Ho3FeB7 (Cmcm)

The starting structure is Materials Project mp-1192262.

VASP relaxed the atoms and the lattice in PBE, with PBE PAW potentials (B, Fe_pv, Ho_3), a 520 eV cutoff, Gaussian smearing of 0.1 eV and 8×8×3 k-points along the computed cell's own vectors. The spins are collinear and spin–orbit coupling is left out, so no moment has an orbital part. An atom's moment is the part within a sphere round it, so the atoms' moments needn't add up to the cell's.

Computing times, on virtual CPUs of a shared Intel Xeon server
Method | k-points | Work | Runs | Total CPU time
PBE (VASP) | 8×8×3 | 1 cell of 22 atoms, relaxed | 3 | 2.3 h
A total includes any relaxation, mostly from another method's geometry, and further runs for band edges, spin states, other properties or references, whose cells and meshes can differ.

The 4f electrons of Ho are frozen in the core, as in Ho³⁺, so no computed moment includes theirs. By Hund's rules the free ion has 10 μB, from spin and orbit together, and a crystal's field can lower that. The PBE formation energy is against the pure elements, each relaxed by the same method, and has no fitted corrections. In a test on known compounds, such values lay typically 0.05 eV per atom from measured enthalpies, and over 0.18 in one case of ten. It doesn't show whether the crystal is stable against other compounds.

Net spin moment of the 22-atom cell, without the 4f electrons of Ho: PBE gives 0.00 μB
Formation energy: PBE gives −0.621 eV/atom
Volume: PBE gives 11.18 Å³ per atom

In PBE the state given has no atom with a moment of 0.1 μB or more, and no gap or one of under 0.1 eV. Its spins started with sizes of 3 μB on Fe. The crystal was first relaxed from a start with parallel spins, and one other pattern of signs was then tried at that geometry. That ended with much the same moments as the first. An order that wasn't tried may lie lower. The relaxation kept the symmetry of the atoms and their starting spins. Any distortions of under 0.02 Å were then averaged out.

The crystal is orthorhombic (Cmcm). Its 22-atom cell in extended XYZ format, in Å:
22
Lattice="-3.4003 0 0 -1.7002 7.8115 0 0 0 -9.2609" pbc="T T T"
B -3.4 4.256 -4.938
B -1.7 3.556 -4.323
B -3.4 4.256 -8.954
B -1.7 3.556 -0.307
B -3.4 5.781 -7.844
B -1.7 2.031 -1.417
B -3.4 5.781 -6.047
B -1.7 2.031 -3.213
B -3.4 7.475 -8.351
B -1.7 0.337 -0.91
B -3.4 7.475 -5.54
B -1.7 0.337 -3.721
B -1.7 0.633 -6.946
B -3.4 7.178 -2.315
Fe -1.7 6.967 -6.946
Fe -3.4 0.845 -2.315
Ho -3.4 1.639 -5.19
Ho -1.7 6.173 -4.071
Ho -3.4 1.639 -8.702
Ho -1.7 6.173 -0.559
Ho -1.7 4.019 -6.946
Ho -3.4 3.792 -2.315

Spin moments in μB, without the 4f electrons of Ho, in the same order of atoms:
PBE: 0.00 0.00 0.00 0.00 0.00 0.00 0.00 0.00 0.00 0.00 0.00 0.00 0.00 0.00 0.00 0.00 0.00 0.00 0.00 0.00 0.00 0.00